Crystal record: BaGd2Se3 (P-3m1)

BaGd2Se3 was derived from BaLa2Se3 (P-3m1) by replacing La by Gd.

Our DFT code relaxed the cell in PBEsol, with our DFT code's soft PAW datasets, plane waves to 420 eV, Gaussian smearing of 0.1 eV. That geometry also served for the hybrid HSE06 (VASP).

Computing times, on virtual CPUs of a shared AMD EPYC server
Method | k-points | One run
PBEsol (our DFT code) | 10×10×4 | 81 s on 1 CPU
r2SCAN (our DFT code) | 10×10×4 | 91 s on 2 CPUs
HSE06 (VASP) | 8×8×4 | not given
One run is the wall time to compute the 6-atom cell from scratch, at fixed geometry with those k-points, plus any analysis of its bands, orbitals and charges, which differs between methods. HSE06 (VASP) takes its exact exchange from every second k-point along each axis.

PBEsol: Without U the 4f levels lie too near the Fermi level. HSE06: An open 4f shell can settle in one of several states. HSE06 tends to make a metal's bands too wide and its moments too large, so a GGA is often nearer to measurement. Bulk BaGd2Se3 was computed with parallel spins. At its relaxed geometry under PBEsol, the lower of two antiparallel starts ends about 25 meV per magnetic atom lower, so the moment, gap and stability given are not the ground state's.

Property | PBEsol | HSE06
Formation energy (eV/atom) | −1.962 | n/a
Spin moment per atom (μB) | 2.27 | 2.44
Volume per atom (Å³) | 26.87 | n/a
Bulk modulus (GPa) | 62 | n/a

It has no band gap in PBEsol, and the states at the Fermi level are mainly Gd f. It has none in HSE06 either. r2SCAN-L in the program VASP has no result, as it failed a test of convergence. OFR2 in the program VASP has no result, as it failed a test of convergence.

At 0 K, PBEsol finds no imaginary vibration at the zone centre.

The crystal is trigonal (P-3m1). Its primitive cell in JSON:
{"lattice_angstrom": [[4.1903, 0.0, 0.0], [-2.0951, 3.6289, 0.0], [0.0, 0.0, 10.6044]], "species": ["Se", "Se", "Se", "Ba", "Gd", "Gd"], "fractional": [[0.0, 0.0, 0.5], [0.3333, 0.6667, 0.8037], [0.6667, 0.3333, 0.1963], [0.0, 0.0, 0.0], [0.3333, 0.6667, 0.3486], [0.6667, 0.3333, 0.6514]]}